Crystal record: MoFeP (Pnma)

The starting structure is Materials Project mp-1102843.

Method
VASP relaxed the atoms and the lattice in PBE, with PBE PAW potentials (P, Fe_pv, Mo_pv), a 520 eV cutoff, Gaussian smearing of 0.1 eV and 5×7×4 k-points along the computed cell's own vectors. The spins are collinear and spin–orbit coupling is left out, so no moment has an orbital part. An atom's moment is the part within a sphere round it, so the atoms' moments needn't add up to the cell's.

Computing times, on virtual CPUs of a shared Intel Xeon server
Method | k-points | Work | Runs | Total CPU time
PBE (VASP) | 5×7×4 | 1 cell of 12 atoms, relaxed | 6 | 4 h
A total includes any relaxation, mostly from another method's geometry, and further runs for band edges, spin states, other properties or references, whose cells and meshes can differ.

The PBE formation energy is against the pure elements, each relaxed by the same method, and has no fitted corrections. In a test on known compounds, such values lay typically 0.05 eV per atom from measured enthalpies, and over 0.18 in one case of ten. It doesn't show whether the crystal is stable against other compounds.

Results
Net spin moment of the 12-atom cell: PBE gives 0.00 μB
Formation energy: PBE gives −0.615 eV/atom
Volume: PBE gives 12.11 Å³ per atom

In PBE the state given has no atom with a moment of 0.1 μB or more, and no gap or one of under 0.1 eV. Its spins started with sizes of 3 μB on Fe. The crystal was first relaxed from a start with parallel spins, and two other patterns of signs were then tried at that geometry. Both ended with much the same moments as the first. An order that wasn't tried may lie lower. The relaxation kept the symmetry of the atoms and their starting spins. Any distortions of under 0.02 Å were then averaged out.

Structure
The crystal is orthorhombic, Pnma (No. 62), with a = 5.897 Å, b = 3.668 Å, c = 6.719 Å. These and the sites are of the conventional cell, and the computed one has 12 atoms.

Element | Site | Position | Spin moment in PBE (μB)
P | 4c | 0.2306, 1/4, 0.3795 | 0.00
Fe | 4c | 0.3601, 1/4, 0.0626 | 0.00
Mo | 4c | 0.0272, 3/4, 0.1729 | 0.00